Crystal record: CuAgCdSnS2Te2 (C2)

This crystal was built from Cu2CdSiS2Te2 (Fmm2) by replacing 50% of the Cu by Ag in an ordered pattern, then replacing Si by Sn.

How was it computed?
We optimised the atoms and lattice with plane-wave r2SCAN in our DFT code, keeping the symmetry. For comparison we relaxed it with the hybrid HSE06 (VASP) and PBEsol (our DFT code).

Computing times, on virtual CPUs of a shared AMD EPYC server
Method | k-points | One run
r2SCAN (our DFT code) | 5×5×5 | 2.6 min on 1 CPU
PBEsol (our DFT code) | 5×5×5 | 91 s on 1 CPU
mBJ (VASP) | 5×5×5 | not given
mTASK (VASP) | 5×5×5 | not given
HISS (our DFT code) | 3×3×3 | 2.1 min on 1 CPU
HSE06 (VASP) | 3×3×3 | not given
One run is the wall time to compute the 8-atom cell from scratch, at fixed geometry with those k-points, plus any analysis of its bands, orbitals and charges, which differs between methods. Semilocal runs correct the energies, forces and stresses of HISS (our DFT code) and HSE06 (VASP) for a coarse k-mesh, and a single run's time leaves them out.

Spin-orbit coupling is left out of the properties listed below, though the crystal holds Te. The formation energy's elemental references include the S8 molecule. The HSE06 k-mesh is coarse, which can put its gap about 0.1 eV off.

Where are the atoms?
{"space_group": "C2 (No. 5)", "abc_angstrom": [8.472, 11.819, 5.997], "angles": [90, 133.76, 90], "sites": [["Sn", "2a", 0, 0.717, 0], ["S", "4c", 0.2829, 0.0922, 0.0373], ["Ag", "2b", 0, 0.9982, 0.5], ["Cu", "2b", 0, 0.4984, 0.5], ["Cd", "2a", 0, 0.2053, 0], ["Te", "4c", 0.2357, 0.3588, 0.4982]]}

What is known of its stability?
At 0 K, r2SCAN finds no imaginary vibration at the zone centre.

What does the calculation predict?
Property | r2SCAN | HSE06 | PBEsol
Band gap (eV) | 0.03 | 0.58 | 0.00
Formation energy (eV/atom) | −0.354 | −0.368 | −0.247
Volume per atom (Å³) | 27.11 | 27.34 | 26.31
Bulk modulus (GPa) | n/a | n/a | 55
Harmonic-mean electron mass (m_e) | n/a | 0.107 | n/a
Harmonic-mean hole mass (m_e) | n/a | 0.25 | n/a

The r2SCAN gap is so narrow that the bands may be crossed or inverted. The hybrid HISS in our DFT code disagrees on the band gap, giving 0.97 eV.